Computed properties of YbPd3Pt2 (Cmmm)

YbPd3Pt2 was modelled from LuNi5 (P6/mmm) by replacing Ni by Pt, then replacing Lu by Yb, then replacing 60% of the Pt by Pd in an ordered pattern.

r2SCAN: meta-GGA DFT (VASP), gave the structure
PBEsol: plane-wave DFT (VASP), relaxed for itself
SevenNet-0: machine-learned potential, relaxed for itself

Computing times, on virtual CPUs of a shared Intel Xeon server
Method | k-points | One run
r2SCAN (VASP) | 9×9×9 | 3 min on 2 CPUs
PBEsol (VASP) | 9×9×9 | 2.1 min on 1 CPU
LAK (VASP) | 9×9×9 | 2.4 min on 4 CPUs
SevenNet-0 | n/a | under 1 s on 1 CPU
One run is the wall time to compute the 6-atom cell from scratch, at fixed geometry with those k-points, plus any analysis of its bands, orbitals and charges, which differs between methods.

A machine-learned potential finds that this structure, once disturbed, distorts and gains at least 68 meV per atom. r2SCAN: The 4f electrons are frozen in the core as in Yb2+, so there are no 4f levels or moments. PBEsol: The 4f electrons are frozen in the core as in Yb2+, so there are no 4f levels or moments. r2SCAN (VASP): With the Yb_2 pseudopotential, volumes can be far from those in all-electron runs with the same functional: YbO's is 5% smaller and YbF2's over 10% smaller, while YbS's is 4% larger. PBEsol (VASP): With the Yb_2 pseudopotential, volumes can be far from those in all-electron runs with the same functional: YbO's is 5% smaller and YbF2's over 10% smaller, while YbS's is 4% larger. The density of states is a broadened average over interpolated bands, and can be 20% or more from the value at the Fermi level itself.

Method | Formation energy (eV/atom) | Volume per atom (Å³) | Bulk modulus (GPa) | Density of states within 0.4 eV of E_F (states/eV per atom)
r2SCAN | −0.598 | 17.71 | n/a | 0.71
PBEsol | −0.520 | 17.29 | n/a | 0.73
SevenNet-0 | −0.520 | 18.26 | 144 | n/a

It has no band gap in r2SCAN, and the states at the Fermi level are mainly Pd d and Pt d. In ABINIT, PBEsol gives a formation energy of −0.449 eV/atom (while in VASP it gives −0.520 eV/atom) and a density of states within 0.4 eV of E_F of 3.45 states/eV per atom (while in VASP it gives 0.73 states/eV per atom). All-electron PBEsol in the program FLEUR disagrees on the density of states within 0.4 eV of E_F, giving 2.91 states/eV per atom.

At 0 K, SevenNet-0 finds a vibration that is very soft or unstable.

The crystal is orthorhombic (Cmmm). Its primitive cell in extended XYZ format, in Å:
6
Lattice="0 4.5708 2.639 0 -4.5625 2.6245 4.4214 0 0" pbc="T T T"
Pt 2.211 -2.281 1.312
Pt 2.211 0.004 2.632
Pd 0 -1.507 2.611
Pd 0 1.516 2.652
Pd 2.211 2.285 1.319
Yb 0 0 0